Relaxed structures: Fe2Pt5Ni3

The amount of Cu in Fe2Pt5Ni3 was varied, by putting it in place of one Ni atom (site 1 of 2) in cells of 40 and 20 atoms. In each cell the atoms and the lattice relaxed.

Cu substituting for Ni (site 1 of 2) in Fe2Pt5Ni3 (P4/mmm), 8.33% Cu, spin-polarized, relaxed in r2SCAN:
{"group": "I4mm", "cell": {"a": 5.441, "c": 36.383}, "sites": [["Cu", "2a", 0, 0, 0.701], ["Fe", "2a", 0, 0, 0.1007], ["Fe", "2a", 0, 0, 0.3991], ["Fe", "2a", 0, 0, 0.6009], ["Fe", "2a", 0, 0, 0.8998], ["Fe", "4b", 0, 0.5, 0.1004], ["Fe", "4b", 0, 0.5, 0.3994], ["Ni", "2a", 0, 0, 0], ["Ni", "2a", 0, 0, 0.2014], ["Ni", "2a", 0, 0, 0.2988], ["Ni", "2a", 0, 0, 0.5001], ["Ni", "2a", 0, 0, 0.7984], ["Ni", "4b", 0, 0.5, 0], ["Ni", "4b", 0, 0.5, 0.2013], ["Ni", "4b", 0, 0.5, 0.2986], ["Pt", "8c", 0.2491, 0.2491, 0.1513], ["Pt", "8c", 0.2494, 0.2494, 0.4503], ["Pt", "8c", 0.2495, 0.2495, 0.2502], ["Pt", "8c", 0.2495, 0.2495, 0.5497], ["Pt", "8c", 0.2496, 0.2496, 0.8484]]}

Cu substituting for Ni (site 1 of 2) in Fe2Pt5Ni3 (P4/mmm), 8.33% Cu, spin-polarized, relaxed in PBEsol:
{"group": "I4mm", "cell": {"a": 5.367, "c": 36.347}, "sites": [["Cu", "2a", 0, 0, 0.7007], ["Fe", "2a", 0, 0, 0.1004], ["Fe", "2a", 0, 0, 0.3996], ["Fe", "2a", 0, 0, 0.6004], ["Fe", "2a", 0, 0, 0.8997], ["Fe", "4b", 0, 0.5, 0.1002], ["Fe", "4b", 0, 0.5, 0.3996], ["Ni", "2a", 0, 0, 0], ["Ni", "2a", 0, 0, 0.201], ["Ni", "2a", 0, 0, 0.2993], ["Ni", "2a", 0, 0, 0.5], ["Ni", "2a", 0, 0, 0.7989], ["Ni", "4b", 0, 0.5, 0.201], ["Ni", "4b", 0, 0.5, 0.299], ["Ni", "4b", 0, 0.5, 0.5], ["Pt", "8c", 0.2492, 0.2492, 0.1506], ["Pt", "8c", 0.2496, 0.2496, 0.2502], ["Pt", "8c", 0.25, 0.25, 0.3492], ["Pt", "8c", 0.25, 0.25, 0.55], ["Pt", "8c", 0.25, 0.25, 0.4499]]}

Cu substituting for Ni (site 1 of 2) in Fe2Pt5Ni3 (P4/mmm), 16.7% Cu, spin-polarized, relaxed in r2SCAN:
20
Lattice="-2.7199 2.7199 0 -2.7199 -2.7199 0 2.7199 0 18.2145" pbc="T T T"
Pt -2.72 0 0.015
Pt 0 0 0.015
Ni -1.36 -1.36 1.777
Ni -1.36 1.36 1.774
Pt -2.72 0 3.587
Pt 0 0 3.587
Fe -1.36 -1.36 5.445
Fe -1.36 1.36 5.45
Pt -2.72 0 7.301
Pt 0 0 7.301
Ni -1.36 -1.36 9.108
Ni -1.36 1.36 9.107
Pt -2.72 0 10.914
Pt 0 0 10.914
Fe -1.36 -1.36 12.78
Fe -1.36 1.36 12.758
Pt -2.72 0 14.614
Pt 0 0 14.614
Cu -1.36 -1.36 16.432
Ni -1.36 1.36 16.439

Cu substituting for Ni (site 1 of 2) in Fe2Pt5Ni3 (P4/mmm), 16.7% Cu, spin-polarized, relaxed in PBEsol:
20
Lattice="-2.6862 2.6862 0 -2.6862 -2.6862 0 2.6862 0 18.1642" pbc="T T T"
Pt -2.686 0 0.015
Pt 0 0 0.015
Ni -1.343 -1.343 1.785
Ni -1.343 1.343 1.788
Pt -2.686 0 3.608
Pt 0 0 3.608
Fe -1.343 -1.343 5.437
Fe -1.343 1.343 5.442
Pt -2.686 0 7.264
Pt 0 0 7.264
Ni -1.343 -1.343 9.08
Ni -1.343 1.343 9.081
Pt -2.686 0 10.898
Pt 0 0 10.898
Fe -1.343 -1.343 12.73
Fe -1.343 1.343 12.716
Pt -2.686 0 14.544
Pt 0 0 14.544
Cu -1.343 -1.343 16.372
Ni -1.343 1.343 16.386

Cu substituting for Ni (site 1 of 2) in Fe2Pt5Ni3 (P4/mmm), 16.7% Cu, spin-polarized, relaxed in r2SCAN+rVV10:
20
Lattice="-2.71 2.71 0 -2.71 -2.71 0 2.71 0 18.1363" pbc="T T T"
Pt -2.71 0 0.014
Pt 0 0 0.014
Ni -1.355 -1.355 1.769
Ni -1.355 1.355 1.766
Pt -2.71 0 3.571
Pt 0 0 3.571
Fe -1.355 -1.355 5.421
Fe -1.355 1.355 5.427
Pt -2.71 0 7.27
Pt 0 0 7.27
Ni -1.355 -1.355 9.069
Ni -1.355 1.355 9.068
Pt -2.71 0 10.867
Pt 0 0 10.867
Fe -1.355 -1.355 12.725
Fe -1.355 1.355 12.704
Pt -2.71 0 14.553
Pt 0 0 14.553
Cu -1.355 -1.355 16.362
Ni -1.355 1.355 16.369
